Relaxed structures: V2Pd3

In V2Pd3, every Pd atom was replaced by Ni, Cu or Rh. Each began in the structure of V2Pd3, and the atoms and the lattice relaxed within its symmetry.

V2Ni3 (I4/mmm), relaxed in PBEsol (VASP):
{"group": "I4/mmm", "cell": {"a": 2.49, "c": 18.06}, "sites": [["Ni", "2a", 0, 0, 0], ["Ni", "4e", 0, 0, 0.2018], ["V", "4e", 0, 0, 0.3981]]}

V2Cu3 (I4/mmm), relaxed in PBEsol (VASP):
{"group": "I4/mmm", "cell": {"a": 2.482, "c": 19.393}, "sites": [["Cu", "2a", 0, 0, 0], ["Cu", "4e", 0, 0, 0.2026], ["V", "4e", 0, 0, 0.398]]}

V2Rh3 (I4/mmm), relaxed in PBEsol (VASP):
{"group": "I4/mmm", "cell": {"a": 2.717, "c": 18.014}, "sites": [["Rh", "2a", 0, 0, 0], ["Rh", "4e", 0, 0, 0.1939], ["V", "4e", 0, 0, 0.3998]]}

V2Rh3 (I4/mmm), held on the lattice of V2Pd3, relaxed in r2SCAN (VASP):
{"group": "I4/mmm", "cell": {"a": 2.702, "c": 19.361}, "sites": [["Rh", "2a", 0, 0, 0], ["Rh", "4e", 0, 0, 0.1942], ["V", "4e", 0, 0, 0.4009]]}

V2Rh3 (I4/mmm), held on the lattice of V2Pd3, relaxed in PBEsol (VASP):
{"group": "I4/mmm", "cell": {"a": 2.682, "c": 19.17}, "sites": [["Rh", "2a", 0, 0, 0], ["Rh", "4e", 0, 0, 0.1951], ["V", "4e", 0, 0, 0.4007]]}
